Relaxed structures: Pb2SSe

The crystal structure of Pb2SSe was changed from Amm2 to R-3m or P4/mmm. The composition was held, and the atoms and the lattice relaxed within each structure's symmetry.

Pb2SSe (R-3m), relaxed in rev-vdW-DF2 (VASP):
{"group": "R-3m", "cell": {"a": 4.289, "c": 21.008}, "sites": [["Pb", "6c", 0, 0, 0.2468], ["S", "3b", 0, 0, 0.5], ["Se", "3a", 0, 0, 0]]}

Pb2SSe (P4/mmm), relaxed in rev-vdW-DF2 (VASP):
{"group": "P4/mmm", "cell": {"a": 4.293, "c": 6.067}, "sites": [["Pb", "1a", 0, 0, 0], ["Pb", "1d", 0.5, 0.5, 0.5], ["S", "1b", 0, 0, 0.5], ["Se", "1c", 0.5, 0.5, 0]]}
